Relaxed structures: PtNiGeSi

One point defect at a time was put into PtNiGeSi: Ge vacancy (8-fold site); Ni-on-Ge antisite (8-fold site). The perfect cell has 32 atoms. Its lattice was held, and the atoms relaxed.

PtNiGeSi (Pm), relaxed in PBE:
{"group": "Pm", "cell": {"a": 5.489, "b": 3.533, "c": 6.006, "beta": 90.14}, "sites": [["Ge", "1a", 0.1945, 0, 0.3871], ["Ge", "1b", 0.822, 0.5, 0.5655], ["Ni", "1b", 0.5023, 0.5, 0.289], ["Ni", "1b", 0.9882, 0.5, 0.1904], ["Pt", "1a", 0.0012, 0, 0.8322], ["Pt", "1a", 0.4954, 0, 0.6997], ["Si", "1a", 0.6808, 0, 0.0982], ["Si", "1b", 0.3156, 0.5, 0.9379]]}

A neutral Ge vacancy (8-fold site) in PtNiGeSi (Pm), 32-atom cell, relaxed in PBE:
31
Lattice="-5.482 0 -5.9993 5.4963 0 -6.0127 5.4892 -7.0657 -0.0067" pbc="T T T"
Ni 2.742 -5.299 -10.277
Ni 2.759 -1.792 -10.291
Ge 6.597 -7.057 -9.674
Ge 0.927 -3.631 -9.574
Ge 4.509 -5.299 -8.623
Ge -0.974 -1.819 -8.606
Pt 2.73 -3.526 -7.815
Pt -2.759 -0.006 -7.808
Pt 2.757 -0.02 -7.793
Pt 5.5 -3.5 -7.057
Pt 0.011 -0.033 -7.05
Pt 0.04 -3.623 -7.038
Si 7.259 -5.299 -6.45
Si 1.758 -5.299 -6.372
Si 1.719 -1.776 -6.398
Si 9.231 -7.045 -5.469
Si -1.748 -3.553 -5.456
Si 3.799 -7.056 -5.381
Si 3.799 -3.543 -5.381
Ni 5.482 -5.299 -4.967
Ni -0.065 -5.299 -4.854
Ni -0.038 -1.776 -4.853
Ni 5.451 -1.757 -4.859
Ni 2.784 -5.299 -4.291
Ni 2.752 -1.741 -4.285
Ge 1.101 -3.541 -3.661
Ge 6.409 -6.967 -3.575
Ge -0.981 -1.713 -2.6
Pt 2.75 -3.513 -1.787
Pt 5.522 -6.975 -1.038
Si 1.711 -1.756 -0.392

A neutral Ni-on-Ge antisite (8-fold site) in PtNiGeSi (Pm), 32-atom cell, relaxed in PBE:
32
Lattice="-5.482 0 -5.9993 5.4963 0 -6.0127 5.4892 -7.0657 -0.0067" pbc="T T T"
Ni 2.756 -5.299 -10.274
Ni 2.758 -1.797 -10.284
Ge 1.101 -0.01 -9.67
Ge 0.872 -3.681 -9.546
Ge 4.515 -5.299 -8.618
Ge -0.984 -1.802 -8.615
Pt 2.726 -7.059 -7.833
Pt 8.251 -7.061 -7.815
Pt 2.726 -3.54 -7.833
Pt 5.506 -3.493 -7.063
Pt 0.017 -0.04 -7.056
Pt 0.044 -3.528 -6.961
Si 1.722 -5.299 -6.385
Si 7.272 -5.299 -6.442
Si -3.739 -1.775 -6.38
Si 1.75 -1.758 -6.386
Si 3.772 -7.063 -5.404
Si 9.225 -7.051 -5.444
Si -1.753 -3.547 -5.43
Si 3.772 -3.536 -5.404
Ni 5.45 -5.299 -5.053
Ni -0.045 -5.299 -4.837
Ni 5.463 -1.8 -4.849
Ni -0.026 -1.733 -4.842
Ni 2.757 -5.299 -4.309
Ni 2.751 -1.735 -4.278
Ge 1.094 -3.522 -3.664
Ge 6.354 -6.918 -3.547
Ni 4.657 -5.299 -2.704
Ge -0.991 -1.731 -2.609
Pt 2.755 -3.537 -1.802
Pt 0.037 -0.005 -0.956
